Relaxed structures: HgZnSSe

One point defect at a time was put into HgZnSSe: S vacancy; Se-on-S antisite; S interstitial. The perfect cell has 36 atoms. Its lattice was held, and the atoms relaxed.

A neutral S vacancy in HgZnSSe (P3m1), 36-atom cell, relaxed in PBEsol (VASP):
{"group": "R3m", "cell": {"a": 12.07, "c": 20.359}, "sites": [["Hg", "3a", 0, 0, 0.0379], ["Hg", "3a", 0, 0, 0.2811], ["Hg", "3a", 0, 0, 0.6219], ["Hg", "18c", 0.0051, 0.3237, 0.9422], ["S", "3a", 0, 0, 0.4035], ["S", "3a", 0, 0, 0.7425], ["S", "18c", 0.0057, 0.3361, 0.4033], ["Se", "9b", 0.0909, 0.1818, 0.8982], ["Se", "9b", 0.1084, 0.2168, 0.5569], ["Se", "9b", 0.1088, 0.5544, 0.8904], ["Zn", "9b", 0.0617, 0.5309, 0.7755], ["Zn", "9b", 0.1103, 0.5552, 0.1039], ["Zn", "9b", 0.111, 0.222, 0.78]]}

A neutral Se-on-S antisite in HgZnSSe (P3m1), 36-atom cell, relaxed in PBEsol (VASP):
{"group": "R3m", "cell": {"a": 12.07, "c": 20.359}, "sites": [["Hg", "3a", 0, 0, 0.2848], ["Hg", "3a", 0, 0, 0.6193], ["Hg", "3a", 0, 0, 0.9478], ["Hg", "18c", 0, 0.3341, 0.286], ["S", "3a", 0, 0, 0.4082], ["S", "3a", 0, 0, 0.7422], ["S", "18c", 0.0001, 0.335, 0.0754], ["Se", "3a", 0, 0, 0.0752], ["Se", "9b", 0.1085, 0.5543, 0.5593], ["Se", "9b", 0.1098, 0.5549, 0.8941], ["Se", "9b", 0.1109, 0.2219, 0.56], ["Zn", "9b", 0.1027, 0.5514, 0.7746], ["Zn", "9b", 0.1108, 0.2217, 0.44], ["Zn", "9b", 0.1109, 0.5554, 0.44]]}

A neutral S interstitial in HgZnSSe (P3m1), 36-atom cell, relaxed in PBEsol (VASP):
37
Lattice="0 6.9687 6.7864 -6.0351 3.4844 -6.7864 -6.0351 -3.4844 6.7864" pbc="T T T"
Se -8.001 2.462 -4.411
S -3.503 3.782 -1.549
S -3.987 5.656 -0.851
S -6.067 1.143 -0.724
S -1.927 1.057 -0.694
S -10.06 1.232 -0.739
S -8.041 4.698 -0.739
S -6.039 8.231 -0.686
Zn -4 2.085 -0.087
Zn -8.021 2.392 -0.067
Zn -6.14 5.957 0.026
Se -3.986 8.59 2.165
Se -8.351 2.05 2.298
Se -4.188 2.482 2.294
Se -9.84 5.868 2.339
Se -5.964 -1.058 2.368
Se -0.111 2.384 2.357
Se -6.19 5.635 2.43
Hg -10.615 0.495 2.866
Hg -3.924 4.916 3.466
Hg -6.184 1.301 3.56
Hg -2.266 1.333 3.556
Hg -8.12 4.218 3.62
Hg -6.242 7.968 3.586
S -3.993 4.661 6.02
S -7.933 4.826 6.03
S -6.06 1.247 6.065
Zn -10.008 5.897 6.649
Zn -6.053 -1.093 6.694
Zn -4.048 2.341 6.69
Zn -2.015 5.774 6.718
Zn -5.942 5.85 6.709
Zn -7.922 2.622 6.888
Se -7.751 2.243 9.248
Hg -3.975 4.7 10.32
Hg -5.622 1.127 10.448
Hg -7.852 4.646 10.395
